Relaxed structures: TaSe2

The amount of Sn in TaSe2 was varied, by putting it in place of one Se atom (site 4 of 4) in cells of 24 and 6 atoms. In each cell the atoms and the lattice relaxed.

Sn substituting for Se (site 4 of 4) in TaSe2 (R3m), 6.25% Sn, relaxed in r2SCAN+rVV10:
{"group": "R3m", "cell": {"a": 6.913, "c": 37.496}, "sites": [["Se", "3a", 0, 0, 0.29], ["Se", "3a", 0, 0, 0.4525], ["Se", "3a", 0, 0, 0.5445], ["Se", "9b", 0.0011, 0.5005, 0.5416], ["Se", "9b", 0.0032, 0.5016, 0.7114], ["Se", "9b", 0.0073, 0.5037, 0.4548], ["Se", "9b", 0.1667, 0.3335, 0.6234], ["Sn", "3a", 0, 0, 0.7234], ["Ta", "3a", 0, 0, 0.0005], ["Ta", "3a", 0, 0, 0.1645], ["Ta", "9b", 0.0057, 0.5029, 0.0003], ["Ta", "9b", 0.0166, 0.5083, 0.1651]]}

Sn substituting for Se (site 4 of 4) in TaSe2 (R3m), 6.25% Sn, relaxed in rVV10:
{"group": "R3m", "cell": {"a": 6.991, "c": 38.19}, "sites": [["Se", "3a", 0, 0, 0.045], ["Se", "3a", 0, 0, 0.7884], ["Se", "3a", 0, 0, 0.9533], ["Se", "9b", 0.0002, 0.5001, 0.789], ["Se", "9b", 0.0018, 0.5009, 0.0428], ["Se", "9b", 0.0027, 0.5013, 0.211], ["Se", "9b", 0.0046, 0.5023, 0.9555], ["Sn", "3a", 0, 0, 0.223], ["Ta", "3a", 0, 0, 0.4997], ["Ta", "3a", 0, 0, 0.6657], ["Ta", "9b", 0.0076, 0.5038, 0.4992], ["Ta", "9b", 0.0142, 0.5071, 0.6658]]}

Sn substituting for Se (site 4 of 4) in TaSe2 (R3m), 25% Sn, relaxed in r2SCAN+rVV10:
6
Lattice="-3.3877 0 0 -1.6939 -2.9339 0 0 -1.9559 12.7811" pbc="T T T"
Ta -1.694 -2.934 0.071
Se -3.388 -1.956 1.736
Se -1.694 -0.978 4.8
Ta -3.388 -1.956 6.487
Se -3.388 -3.912 8.182
Sn -1.694 -2.934 10.694

Sn substituting for Se (site 4 of 4) in TaSe2 (R3m), 25% Sn, relaxed in rVV10:
6
Lattice="-3.4332 0 0 -1.7166 -2.9733 0 0 -1.9822 13.1658" pbc="T T T"
Ta -1.717 -2.973 0.161
Se -3.433 -1.982 1.854
Se -1.717 -0.991 4.892
Ta -3.433 -1.982 6.615
Se -3.433 -3.964 8.331
Sn -1.717 -2.973 11.08
